Relaxed structures: InGa3P4

Biaxial strain was applied to InGa3P4 in the (10-10) plane. Positive strain is tensile. The atoms and the rest of the lattice relaxed, so that the only stress is the imposed one.

InGa3P4 (P3m1), relaxed in LDA (GPAW):
{"group": "P3m1", "cell": {"a": 3.895, "c": 12.875}, "sites": [["Ga", "1a", 0, 0, 0.2501], ["Ga", "1c", "2/3", "1/3", 0.0067], ["Ga", "1c", "2/3", "1/3", 0.4931], ["In", "1a", 0, 0, 0.7517], ["P", "1a", 0, 0, 0.4337], ["P", "1a", 0, 0, 0.9468], ["P", "1c", "2/3", "1/3", 0.1902], ["P", "1c", "2/3", "1/3", 0.6756]]}

InGa3P4 (P3m1), relaxed in r2SCAN+D3(BJ) (our DFT code):
{"group": "P3m1", "cell": {"a": 3.901, "c": 12.925}, "sites": [["Ga", "1a", 0, 0, 0.2503], ["Ga", "1c", "2/3", "1/3", 0.0078], ["Ga", "1c", "2/3", "1/3", 0.4923], ["In", "1a", 0, 0, 0.752], ["P", "1a", 0, 0, 0.433], ["P", "1a", 0, 0, 0.9483], ["P", "1c", "2/3", "1/3", 0.1906], ["P", "1c", "2/3", "1/3", 0.6737]]}

InGa3P4 (P3m1), relaxed in TM (VASP):
{"group": "P3m1", "cell": {"a": 3.901, "c": 12.937}, "sites": [["Ga", "1a", 0, 0, 0.2497], ["Ga", "1c", "2/3", "1/3", 0.0088], ["Ga", "1c", "2/3", "1/3", 0.4912], ["In", "1a", 0, 0, 0.7529], ["P", "1a", 0, 0, 0.4323], ["P", "1a", 0, 0, 0.9492], ["P", "1c", "2/3", "1/3", 0.1909], ["P", "1c", "2/3", "1/3", 0.673]]}

InGa3P4 (P3m1), relaxed in r2SCAN0 (our DFT code):
{"group": "P3m1", "cell": {"a": 3.904, "c": 12.926}, "sites": [["Ga", "1a", 0, 0, 0.2503], ["Ga", "1c", "2/3", "1/3", 0.0075], ["Ga", "1c", "2/3", "1/3", 0.4926], ["In", "1a", 0, 0, 0.7517], ["P", "1a", 0, 0, 0.4332], ["P", "1a", 0, 0, 0.9479], ["P", "1c", "2/3", "1/3", 0.1905], ["P", "1c", "2/3", "1/3", 0.6743]]}

InGa3P4 (P3m1), relaxed in HSE06 (our DFT code):
{"group": "P3m1", "cell": {"a": 3.928, "c": 12.986}, "sites": [["Ga", "1a", 0, 0, 0.2502], ["Ga", "1c", "2/3", "1/3", 0.0074], ["Ga", "1c", "2/3", "1/3", 0.4926], ["In", "1a", 0, 0, 0.7516], ["P", "1a", 0, 0, 0.4333], ["P", "1a", 0, 0, 0.9479], ["P", "1c", "2/3", "1/3", 0.1906], ["P", "1c", "2/3", "1/3", 0.6746]]}

InGa3P4 (P3m1), -1.2% biaxial strain in the (10-10) plane, relaxed in r2SCAN (our DFT code):
{"group": "Cm", "cell": {"a": 6.838, "b": 3.873, "c": 12.823, "beta": 90.01}, "sites": [["Ga", "2a", 0.0004, 0, 0.2499], ["Ga", "2a", 0.1661, 0.5, 0.0074], ["Ga", "2a", 0.1662, 0.5, 0.492], ["In", "2a", 0.0001, 0, 0.7516], ["P", "2a", 0.1688, 0.5, 0.1909], ["P", "2a", 0.1696, 0.5, 0.6741], ["P", "2a", 0.4976, 0.5, 0.9486], ["P", "2a", 0.4978, 0.5, 0.4334]]}

InGa3P4 (P3m1), -1.2% biaxial strain in the (10-10) plane, relaxed in PBEsol (our DFT code):
{"group": "Cm", "cell": {"a": 6.82, "b": 3.861, "c": 12.774, "beta": 90.0}, "sites": [["Ga", "2a", 0.0004, 0, 0.2497], ["Ga", "2a", 0.166, 0.5, 0.0071], ["Ga", "2a", 0.1661, 0.5, 0.4919], ["In", "2a", 0.0003, 0, 0.7518], ["P", "2a", 0.169, 0.5, 0.191], ["P", "2a", 0.1699, 0.5, 0.6743], ["P", "2a", 0.4974, 0.5, 0.9486], ["P", "2a", 0.4975, 0.5, 0.4335]]}

InGa3P4 (P3m1), -1.2% biaxial strain in the (10-10) plane, relaxed in LDA (GPAW):
{"group": "Cm", "cell": {"a": 6.801, "b": 3.848, "c": 12.721, "beta": 90.0}, "sites": [["Ga", "2a", 0.0004, 0, 0.2497], ["Ga", "2a", 0.166, 0.5, 0.0062], ["Ga", "2a", 0.1661, 0.5, 0.4927], ["In", "2a", 0.0003, 0, 0.7515], ["P", "2a", 0.1692, 0.5, 0.1906], ["P", "2a", 0.17, 0.5, 0.676], ["P", "2a", 0.4973, 0.5, 0.9473], ["P", "2a", 0.4974, 0.5, 0.434]]}

InGa3P4 (P3m1), -1.2% biaxial strain in the (10-10) plane, relaxed in r2SCAN0 (our DFT code):
{"group": "Cm", "cell": {"a": 6.812, "b": 3.858, "c": 12.772, "beta": 90.01}, "sites": [["Ga", "2a", 0.0004, 0, 0.2499], ["Ga", "2a", 0.1661, 0.5, 0.0072], ["Ga", "2a", 0.1663, 0.5, 0.4921], ["In", "2a", 0.0001, 0, 0.7515], ["P", "2a", 0.1688, 0.5, 0.1908], ["P", "2a", 0.1696, 0.5, 0.6745], ["P", "2a", 0.4976, 0.5, 0.9483], ["P", "2a", 0.4978, 0.5, 0.4335]]}

InGa3P4 (P3m1), -1.2% biaxial strain in the (10-10) plane, relaxed in HSE06 (our DFT code):
{"group": "Cm", "cell": {"a": 6.852, "b": 3.88, "c": 12.83, "beta": 90.01}, "sites": [["Ga", "2a", 0.0004, 0, 0.2498], ["Ga", "2a", 0.1661, 0.5, 0.007], ["Ga", "2a", 0.1662, 0.5, 0.4922], ["In", "2a", 0.0001, 0, 0.7514], ["P", "2a", 0.1689, 0.5, 0.1909], ["P", "2a", 0.1696, 0.5, 0.6748], ["P", "2a", 0.4976, 0.5, 0.9483], ["P", "2a", 0.4977, 0.5, 0.4337]]}

InGa3P4 (P3m1), -2.4% biaxial strain in the (10-10) plane, relaxed in r2SCAN (our DFT code):
{"group": "Cm", "cell": {"a": 6.89, "b": 3.826, "c": 12.667, "beta": 90.01}, "sites": [["Ga", "2a", 0.0009, 0, 0.2495], ["Ga", "2a", 0.1653, 0.5, 0.0069], ["Ga", "2a", 0.1656, 0.5, 0.4916], ["In", "2a", 0.0005, 0, 0.7514], ["P", "2a", 0.1712, 0.5, 0.1912], ["P", "2a", 0.1729, 0.5, 0.6744], ["P", "2a", 0.495, 0.5, 0.9491], ["P", "2a", 0.4953, 0.5, 0.4338]]}

InGa3P4 (P3m1), -2.4% biaxial strain in the (10-10) plane, relaxed in PBEsol (our DFT code):
{"group": "Cm", "cell": {"a": 6.875, "b": 3.814, "c": 12.619, "beta": 90.0}, "sites": [["Ga", "2a", 0.0011, 0, 0.2493], ["Ga", "2a", 0.165, 0.5, 0.0067], ["Ga", "2a", 0.1653, 0.5, 0.4914], ["In", "2a", 0.0009, 0, 0.7516], ["P", "2a", 0.1717, 0.5, 0.1913], ["P", "2a", 0.1735, 0.5, 0.6746], ["P", "2a", 0.4945, 0.5, 0.9492], ["P", "2a", 0.4947, 0.5, 0.4339]]}

InGa3P4 (P3m1), -2.4% biaxial strain in the (10-10) plane, relaxed in LDA (GPAW):
{"group": "Cm", "cell": {"a": 6.86, "b": 3.801, "c": 12.566, "beta": 90.01}, "sites": [["Ga", "2a", 0.0011, 0, 0.2492], ["Ga", "2a", 0.1651, 0.5, 0.0058], ["Ga", "2a", 0.1653, 0.5, 0.4922], ["In", "2a", 0.001, 0, 0.7512], ["P", "2a", 0.172, 0.5, 0.191], ["P", "2a", 0.1737, 0.5, 0.6764], ["P", "2a", 0.4942, 0.5, 0.9478], ["P", "2a", 0.4944, 0.5, 0.4345]]}

InGa3P4 (P3m1), -2.4% biaxial strain in the (10-10) plane, relaxed in r2SCAN0 (our DFT code):
{"group": "Cm", "cell": {"a": 6.864, "b": 3.811, "c": 12.616, "beta": 90.01}, "sites": [["Ga", "2a", 0.0008, 0, 0.2495], ["Ga", "2a", 0.1654, 0.5, 0.0067], ["Ga", "2a", 0.1658, 0.5, 0.4917], ["In", "2a", 0.0004, 0, 0.7513], ["P", "2a", 0.1712, 0.5, 0.1912], ["P", "2a", 0.1728, 0.5, 0.6749], ["P", "2a", 0.495, 0.5, 0.9488], ["P", "2a", 0.4953, 0.5, 0.4339]]}

InGa3P4 (P3m1), -2.4% biaxial strain in the (10-10) plane, relaxed in HSE06 (our DFT code):
{"group": "Cm", "cell": {"a": 6.905, "b": 3.833, "c": 12.674, "beta": 90.01}, "sites": [["Ga", "2a", 0.0009, 0, 0.2494], ["Ga", "2a", 0.1653, 0.5, 0.0066], ["Ga", "2a", 0.1657, 0.5, 0.4917], ["In", "2a", 0.0004, 0, 0.7512], ["P", "2a", 0.1713, 0.5, 0.1913], ["P", "2a", 0.1728, 0.5, 0.6751], ["P", "2a", 0.495, 0.5, 0.9487], ["P", "2a", 0.4952, 0.5, 0.434]]}

InGa3P4 (P3m1), -3.6% biaxial strain in the (10-10) plane, relaxed in r2SCAN (our DFT code):
{"group": "Cm", "cell": {"a": 6.946, "b": 3.778, "c": 12.512, "beta": 90.02}, "sites": [["Ga", "2a", 0.0016, 0, 0.2491], ["Ga", "2a", 0.1642, 0.5, 0.0065], ["Ga", "2a", 0.1648, 0.5, 0.4911], ["In", "2a", 0.0011, 0, 0.7512], ["P", "2a", 0.1739, 0.5, 0.1916], ["P", "2a", 0.1766, 0.5, 0.6748], ["P", "2a", 0.4919, 0.5, 0.9496], ["P", "2a", 0.4925, 0.5, 0.4342]]}

InGa3P4 (P3m1), -3.6% biaxial strain in the (10-10) plane, relaxed in PBEsol (our DFT code):
{"group": "Cm", "cell": {"a": 6.935, "b": 3.767, "c": 12.464, "beta": 90.01}, "sites": [["Ga", "2a", 0.0021, 0, 0.2488], ["Ga", "2a", 0.1635, 0.5, 0.0062], ["Ga", "2a", 0.1641, 0.5, 0.4908], ["In", "2a", 0.0022, 0, 0.7513], ["P", "2a", 0.1748, 0.5, 0.1918], ["P", "2a", 0.1779, 0.5, 0.675], ["P", "2a", 0.4908, 0.5, 0.9497], ["P", "2a", 0.4913, 0.5, 0.4344]]}

InGa3P4 (P3m1), -3.6% biaxial strain in the (10-10) plane, relaxed in LDA (GPAW):
{"group": "Cm", "cell": {"a": 6.923, "b": 3.755, "c": 12.412, "beta": 90.02}, "sites": [["Ga", "2a", 0.0021, 0, 0.2487], ["Ga", "2a", 0.1636, 0.5, 0.0052], ["Ga", "2a", 0.1642, 0.5, 0.4917], ["In", "2a", 0.0021, 0, 0.7509], ["P", "2a", 0.1752, 0.5, 0.1915], ["P", "2a", 0.1779, 0.5, 0.6768], ["P", "2a", 0.4905, 0.5, 0.9483], ["P", "2a", 0.4911, 0.5, 0.435]]}

InGa3P4 (P3m1), -3.6% biaxial strain in the (10-10) plane, relaxed in r2SCAN+D3(BJ) (our DFT code):
{"group": "Cm", "cell": {"a": 6.916, "b": 3.76, "c": 12.46, "beta": 90.02}, "sites": [["Ga", "2a", 0.0017, 0, 0.249], ["Ga", "2a", 0.164, 0.5, 0.0065], ["Ga", "2a", 0.1646, 0.5, 0.4909], ["In", "2a", 0.0015, 0, 0.7514], ["P", "2a", 0.1742, 0.5, 0.1917], ["P", "2a", 0.1772, 0.5, 0.6746], ["P", "2a", 0.4915, 0.5, 0.9497], ["P", "2a", 0.492, 0.5, 0.4342]]}

InGa3P4 (P3m1), -3.6% biaxial strain in the (10-10) plane, relaxed in r2SCAN0 (our DFT code):
{"group": "Cm", "cell": {"a": 6.921, "b": 3.764, "c": 12.461, "beta": 90.02}, "sites": [["Ga", "2a", 0.0015, 0, 0.249], ["Ga", "2a", 0.1645, 0.5, 0.0062], ["Ga", "2a", 0.165, 0.5, 0.4912], ["In", "2a", 0.0009, 0, 0.751], ["P", "2a", 0.1739, 0.5, 0.1916], ["P", "2a", 0.1763, 0.5, 0.6752], ["P", "2a", 0.4921, 0.5, 0.9493], ["P", "2a", 0.4925, 0.5, 0.4344]]}

InGa3P4 (P3m1), -3.6% biaxial strain in the (10-10) plane, relaxed in HSE06 (our DFT code):
{"group": "Cm", "cell": {"a": 6.962, "b": 3.786, "c": 12.518, "beta": 90.02}, "sites": [["Ga", "2a", 0.0016, 0, 0.2489], ["Ga", "2a", 0.1643, 0.5, 0.0061], ["Ga", "2a", 0.1649, 0.5, 0.4912], ["In", "2a", 0.001, 0, 0.7509], ["P", "2a", 0.174, 0.5, 0.1917], ["P", "2a", 0.1764, 0.5, 0.6755], ["P", "2a", 0.492, 0.5, 0.9493], ["P", "2a", 0.4924, 0.5, 0.4345]]}

InGa3P4 (P3m1), -3.6% biaxial strain in the (10-10) plane, other dimensions held, relaxed in r2SCAN (our DFT code):
{"group": "Cm", "cell": {"a": 6.789, "b": 3.778, "c": 12.512, "beta": 90.0}, "sites": [["Ga", "2a", 0.0009, 0, 0.7506], ["Ga", "2a", 0.1651, 0.5, 0.993], ["Ga", "2a", 0.1652, 0.5, 0.5089], ["In", "2a", 0.0012, 0, 0.2479], ["P", "2a", 0.1714, 0.5, 0.8087], ["P", "2a", 0.1735, 0.5, 0.3261], ["P", "2a", 0.4946, 0.5, 0.0505], ["P", "2a", 0.4947, 0.5, 0.5663]]}

InGa3P4 (P3m1), -3.6% biaxial strain in the (10-10) plane, other dimensions held, relaxed in PBEsol (our DFT code):
{"group": "Cm", "cell": {"a": 6.768, "b": 3.767, "c": 12.464, "beta": 90.0}, "sites": [["Ga", "2a", 0.0013, 0, 0.7508], ["Ga", "2a", 0.1645, 0.5, 0.9933], ["Ga", "2a", 0.1646, 0.5, 0.5091], ["In", "2a", 0.0021, 0, 0.2477], ["P", "2a", 0.172, 0.5, 0.8086], ["P", "2a", 0.1745, 0.5, 0.3259], ["P", "2a", 0.4938, 0.5, 0.0505], ["P", "2a", 0.4939, 0.5, 0.5662]]}

InGa3P4 (P3m1), -3.6% biaxial strain in the (10-10) plane, other dimensions held, relaxed in LDA (GPAW):
{"group": "Cm", "cell": {"a": 6.746, "b": 3.755, "c": 12.412, "beta": 90.0}, "sites": [["Ga", "2a", 0.0015, 0, 0.7509], ["Ga", "2a", 0.1644, 0.5, 0.9942], ["Ga", "2a", 0.1645, 0.5, 0.5081], ["In", "2a", 0.0022, 0, 0.2481], ["P", "2a", 0.1723, 0.5, 0.8089], ["P", "2a", 0.1746, 0.5, 0.3241], ["P", "2a", 0.4935, 0.5, 0.052], ["P", "2a", 0.4937, 0.5, 0.5656]]}

InGa3P4 (P3m1), -3.6% biaxial strain in the (10-10) plane, other dimensions held, relaxed in r2SCAN0 (our DFT code):
{"group": "Cm", "cell": {"a": 6.763, "b": 3.764, "c": 12.461, "beta": 90.0}, "sites": [["Ga", "2a", 0.0008, 0, 0.7507], ["Ga", "2a", 0.1653, 0.5, 0.9932], ["Ga", "2a", 0.1654, 0.5, 0.5087], ["In", "2a", 0.0009, 0, 0.248], ["P", "2a", 0.1714, 0.5, 0.8087], ["P", "2a", 0.1733, 0.5, 0.3256], ["P", "2a", 0.4947, 0.5, 0.0509], ["P", "2a", 0.4948, 0.5, 0.5662]]}

InGa3P4 (P3m1), -3.6% biaxial strain in the (10-10) plane, other dimensions held, relaxed in HSE06 (our DFT code):
{"group": "Cm", "cell": {"a": 6.803, "b": 3.786, "c": 12.518, "beta": 90.0}, "sites": [["Ga", "2a", 0.0009, 0, 0.7508], ["Ga", "2a", 0.1652, 0.5, 0.9934], ["Ga", "2a", 0.1653, 0.5, 0.5087], ["In", "2a", 0.0011, 0, 0.2482], ["P", "2a", 0.1715, 0.5, 0.8087], ["P", "2a", 0.1734, 0.5, 0.3253], ["P", "2a", 0.4946, 0.5, 0.0509], ["P", "2a", 0.4947, 0.5, 0.5661]]}
